Computed properties of MgNi6Ga (P4/mmm)

This crystal was derived from MgPt6Ga (P4/mmm) by replacing Pt by Ni.

We optimised the atoms and lattice with plane-wave PBEsol in our DFT code, keeping the symmetry. We then ran r2SCAN+SOC (VASP) on the result. For comparison we relaxed it with the hybrid HSE06 (our DFT code) and the machine-learned potential MACE-MPA-0.

Computing times, on virtual CPUs of a shared AMD EPYC server
Method | k-points | One run
PBEsol (our DFT code) | 9×9×5 | 56 s on 1 CPU
TASK (VASP) | 9×9×5 | not given
r2SCAN+SOC (VASP) | 9×9×5 | not given
r2SCAN (GPAW) | 9×9×5 | not given
HSE06 (our DFT code) | 7×7×4 | 46 s on 6 CPUs
MACE-MPA-0 | n/a | under 1 s on 1 CPU
PBEsol+DMFT (w2dynamics) | 12×12×6 | not given
One run is the wall time to compute the 8-atom cell from scratch, at fixed geometry with those k-points, plus any analysis of its bands, orbitals and charges, which differs between methods. DMFT's k-points and times are for primitive cells, which can have fewer atoms, and one run covers its bands and all the iterations of its loop.

HSE06 tends to make a metal's bands too wide and its moments too large, so a GGA is often nearer to measurement. The density of states is a broadened average over interpolated bands, and can be 20% or more from the value at the Fermi level itself. Bulk MgNi6Ga was computed with parallel spins. At its relaxed geometry under PBEsol, the lower of two antiparallel starts ends within 15 meV per magnetic atom, so the true order is left open.

Property | Method and value
Formation energy (eV/atom) | PBEsol gives −0.180, HSE06 gives −0.226, MACE-MPA-0 gives −0.177
Spin moment per atom (μB) | PBEsol gives 0.25, HSE06 gives 0.32, r2SCAN+SOC gives 0.28
Volume per atom (Å³) | PBEsol gives 11.31, HSE06 gives 11.61, MACE-MPA-0 gives 11.85
Bulk modulus (GPa) | PBEsol gives 176, HSE06 gives 153, MACE-MPA-0 gives 142
Density of states at E_F (states/eV per atom) | PBEsol gives 0.99, HSE06 gives 0.25, r2SCAN+SOC gives 0.61
Shear modulus (GPa) | PBEsol gives 80, HSE06 gives 68, MACE-MPA-0 gives 66

It has no band gap in PBEsol, and the states at the Fermi level are mainly Ni d. It has none in HSE06 either. Dynamical mean-field theory (PBEsol+DMFT in w2dynamics; U = 8.5 eV and J = 0.93 eV on Ni d) describes the paramagnet at 600 K. Such results depend on U and J. The paramagnet is a Fermi liquid. It has a mass enhancement of 1.9 and no large unscreened d moment.

At 0 K, PBEsol finds no imaginary vibration at the zone centre.

The crystal is tetragonal (P4/mmm). Its primitive cell in POSCAR format:
MgNi6Ga
1.0
3.5714 0 0
0 3.5714 0
0 0 7.0935
Mg Ga Ni
1 1 6
Direct
0 0 0
0 0 0.5
0.5 0.5 0
0.5 0.5 0.5
0 0.5 0.2584
0 0.5 0.7416
0.5 0 0.2584
0.5 0 0.7416